Relaxed structures: Ta3Nb2C2N3

One point defect at a time was put into Ta3Nb2C2N3: C-on-N antisite (next to 6 Nb); N vacancy (next to 6 Ta). The perfect cell has 40 atoms. Its lattice was held, and the atoms relaxed.

Ta3Nb2C2N3 (P3m1), relaxed in r2SCAN:
{"group": "P3m1", "cell": {"a": 2.986, "c": 14.332}, "sites": [["C", "1b", "1/3", "2/3", 0.2003], ["C", "1b", "1/3", "2/3", 0.6004], ["N", "1b", "1/3", "2/3", 0.4001], ["N", "1b", "1/3", "2/3", 0.8012], ["N", "1b", "1/3", "2/3", 0.9977], ["Nb", "1c", "2/3", "1/3", 0.101], ["Nb", "1c", "2/3", "1/3", 0.9002], ["Ta", "1c", "2/3", "1/3", 0.2986], ["Ta", "1c", "2/3", "1/3", 0.5016], ["Ta", "1c", "2/3", "1/3", 0.699]]}

Ta3Nb2C2N3 (P3m1), relaxed in PBEsol:
{"group": "P3m1", "cell": {"a": 2.968, "c": 14.262}, "sites": [["C", "1b", "1/3", "2/3", 0.1998], ["C", "1b", "1/3", "2/3", 0.6006], ["N", "1b", "1/3", "2/3", 0.4], ["N", "1b", "1/3", "2/3", 0.8016], ["N", "1b", "1/3", "2/3", 0.9978], ["Nb", "1c", "2/3", "1/3", 0.1005], ["Nb", "1c", "2/3", "1/3", 0.9003], ["Ta", "1c", "2/3", "1/3", 0.2988], ["Ta", "1c", "2/3", "1/3", 0.5013], ["Ta", "1c", "2/3", "1/3", 0.6994]]}

Ta3Nb2C2N3 (P3m1), relaxed in r2SCAN+SOC:
{"group": "P3m1", "cell": {"a": 2.985, "c": 14.327}, "sites": [["C", "1b", "1/3", "2/3", 0.3996], ["C", "1b", "1/3", "2/3", 0.7997], ["N", "1b", "1/3", "2/3", 0.0023], ["N", "1b", "1/3", "2/3", 0.1989], ["N", "1b", "1/3", "2/3", 0.5998], ["Nb", "1c", "2/3", "1/3", 0.0999], ["Nb", "1c", "2/3", "1/3", 0.899], ["Ta", "1c", "2/3", "1/3", 0.3011], ["Ta", "1c", "2/3", "1/3", 0.4984], ["Ta", "1c", "2/3", "1/3", 0.7013]]}

A neutral C-on-N antisite (next to 6 Nb) in Ta3Nb2C2N3 (P3m1), 40-atom cell, relaxed in r2SCAN:
{"group": "P3m1", "cell": {"a": 5.971, "c": 14.332}, "sites": [["C", "1a", 0, 0, 0.0021], ["C", "1a", 0, 0, 0.3996], ["C", "1a", 0, 0, 0.7991], ["C", "3d", 0.0003, 0.5002, 0.3997], ["C", "3d", 0.5006, 0.0013, 0.7992], ["N", "1a", 0, 0, 0.1995], ["N", "1a", 0, 0, 0.5998], ["N", "3d", 0.0001, 0.5001, 0.5997], ["N", "3d", 0.0004, 0.5002, 0.0023], ["N", "3d", 0.5011, 0.0022, 0.1995], ["Nb", "1c", "2/3", "1/3", 0.0998], ["Nb", "1c", "2/3", "1/3", 0.8989], ["Nb", "3d", 0.1664, 0.3327, 0.0995], ["Nb", "3d", 0.1664, 0.3328, 0.8995], ["Ta", "1c", "2/3", "1/3", 0.301], ["Ta", "1c", "2/3", "1/3", 0.4985], ["Ta", "1c", "2/3", "1/3", 0.7013], ["Ta", "3d", 0.1666, 0.3331, 0.7013], ["Ta", "3d", 0.1666, 0.3332, 0.301], ["Ta", "3d", 0.1667, 0.3334, 0.4984]]}

A neutral C-on-N antisite (next to 6 Nb) in Ta3Nb2C2N3 (P3m1), 40-atom cell, relaxed in PBEsol:
{"group": "P3m1", "cell": {"a": 5.935, "c": 14.262}, "sites": [["C", "1a", 0, 0, 0.002], ["C", "1a", 0, 0, 0.3995], ["C", "1a", 0, 0, 0.7996], ["C", "3d", 0.0003, 0.5002, 0.3995], ["C", "3d", 0.5006, 0.0012, 0.7996], ["N", "1a", 0, 0, 0.199], ["N", "1a", 0, 0, 0.5999], ["N", "3d", 0.0001, 0.5, 0.5998], ["N", "3d", 0.0002, 0.5001, 0.0023], ["N", "3d", 0.5011, 0.0022, 0.1991], ["Nb", "1c", "2/3", "1/3", 0.0997], ["Nb", "1c", "2/3", "1/3", 0.8994], ["Nb", "3d", 0.1665, 0.333, 0.0995], ["Nb", "3d", 0.1666, 0.3332, 0.8998], ["Ta", "1c", "2/3", "1/3", 0.3005], ["Ta", "1c", "2/3", "1/3", 0.4988], ["Ta", "1c", "2/3", "1/3", 0.7011], ["Ta", "3d", 0.1665, 0.3331, 0.7012], ["Ta", "3d", 0.1666, 0.3332, 0.3006], ["Ta", "3d", 0.1667, 0.3334, 0.4987]]}

A neutral C-on-N antisite (next to 6 Nb) in Ta3Nb2C2N3 (P3m1), 40-atom cell, relaxed in r2SCAN+SOC:
{"group": "P3m1", "cell": {"a": 5.969, "c": 14.327}, "sites": [["C", "1b", "1/3", "2/3", 0.0021], ["C", "1b", "1/3", "2/3", 0.3997], ["C", "1b", "1/3", "2/3", 0.799], ["C", "3d", 0.3321, 0.166, 0.7992], ["C", "3d", 0.3336, 0.1668, 0.3997], ["N", "1b", "1/3", "2/3", 0.1996], ["N", "1b", "1/3", "2/3", 0.5998], ["N", "3d", 0.3312, 0.1656, 0.1996], ["N", "3d", 0.3335, 0.1668, 0.5997], ["N", "3d", 0.3337, 0.1669, 0.0023], ["Nb", "1a", 0, 0, 0.0998], ["Nb", "1a", 0, 0, 0.8989], ["Nb", "3d", 0.0005, 0.5003, 0.8994], ["Nb", "3d", 0.0006, 0.5003, 0.0995], ["Ta", "1a", 0, 0, 0.301], ["Ta", "1a", 0, 0, 0.4985], ["Ta", "1a", 0, 0, 0.7012], ["Ta", "3d", 0.0001, 0.5001, 0.3011], ["Ta", "3d", 0.0002, 0.5001, 0.7013], ["Ta", "3d", 0.5, 0, 0.4984]]}

A neutral N vacancy (next to 6 Ta) in Ta3Nb2C2N3 (P3m1), 40-atom cell, relaxed in r2SCAN:
{"group": "P3m1", "cell": {"a": 5.971, "c": 14.332}, "sites": [["C", "1a", 0, 0, 0.4002], ["C", "1a", 0, 0, 0.7987], ["C", "3d", 0.001, 0.5005, 0.3995], ["C", "3d", 0.0012, 0.5006, 0.7998], ["N", "1a", 0, 0, 0.0022], ["N", "1a", 0, 0, 0.1988], ["N", "3d", 0.0025, 0.5012, 0.5999], ["N", "3d", 0.5001, 0.0003, 0.1988], ["N", "3d", 0.5001, 0.0003, 0.0024], ["Nb", "1c", "2/3", "1/3", 0.0998], ["Nb", "1c", "2/3", "1/3", 0.8998], ["Nb", "3d", 0.166, 0.3319, 0.899], ["Nb", "3d", 0.1667, 0.3333, 0.0998], ["Ta", "1c", "2/3", "1/3", 0.3003], ["Ta", "1c", "2/3", "1/3", 0.4989], ["Ta", "1c", "2/3", "1/3", 0.701], ["Ta", "3d", 0.166, 0.332, 0.301], ["Ta", "3d", 0.169, 0.338, 0.7024], ["Ta", "3d", 0.169, 0.3381, 0.4975]]}

A neutral N vacancy (next to 6 Ta) in Ta3Nb2C2N3 (P3m1), 40-atom cell, relaxed in PBEsol:
{"group": "P3m1", "cell": {"a": 5.935, "c": 14.262}, "sites": [["C", "1a", 0, 0, 0.4003], ["C", "1a", 0, 0, 0.799], ["C", "3d", 0.0012, 0.5006, 0.3994], ["C", "3d", 0.0015, 0.5007, 0.8002], ["N", "1a", 0, 0, 0.0021], ["N", "1a", 0, 0, 0.1985], ["N", "3d", 0.0026, 0.5013, 0.6], ["N", "3d", 0.5001, 0.0002, 0.1985], ["N", "3d", 0.5001, 0.0003, 0.0022], ["Nb", "1c", "2/3", "1/3", 0.0997], ["Nb", "1c", "2/3", "1/3", 0.9002], ["Nb", "3d", 0.166, 0.332, 0.8994], ["Nb", "3d", 0.1667, 0.3333, 0.0997], ["Ta", "1c", "2/3", "1/3", 0.2999], ["Ta", "1c", "2/3", "1/3", 0.4992], ["Ta", "1c", "2/3", "1/3", 0.7009], ["Ta", "3d", 0.166, 0.3321, 0.3006], ["Ta", "3d", 0.1687, 0.3374, 0.7022], ["Ta", "3d", 0.1688, 0.3375, 0.498]]}

A neutral N vacancy (next to 6 Ta) in Ta3Nb2C2N3 (P3m1), 40-atom cell, relaxed in r2SCAN+SOC:
{"group": "P3m1", "cell": {"a": 5.969, "c": 14.327}, "sites": [["C", "1a", 0, 0, 0.4003], ["C", "1a", 0, 0, 0.7986], ["C", "3d", 0.001, 0.5005, 0.3995], ["C", "3d", 0.0012, 0.5006, 0.7997], ["N", "1a", 0, 0, 0.0022], ["N", "1a", 0, 0, 0.1989], ["N", "3d", 0.0027, 0.5014, 0.5999], ["N", "3d", 0.5001, 0.0002, 0.1989], ["N", "3d", 0.5001, 0.0003, 0.0024], ["Nb", "1c", "2/3", "1/3", 0.0999], ["Nb", "1c", "2/3", "1/3", 0.8998], ["Nb", "3d", 0.166, 0.332, 0.8989], ["Nb", "3d", 0.1667, 0.3334, 0.0998], ["Ta", "1c", "2/3", "1/3", 0.3004], ["Ta", "1c", "2/3", "1/3", 0.499], ["Ta", "1c", "2/3", "1/3", 0.7009], ["Ta", "3d", 0.166, 0.332, 0.3011], ["Ta", "3d", 0.169, 0.3379, 0.7023], ["Ta", "3d", 0.169, 0.338, 0.4975]]}
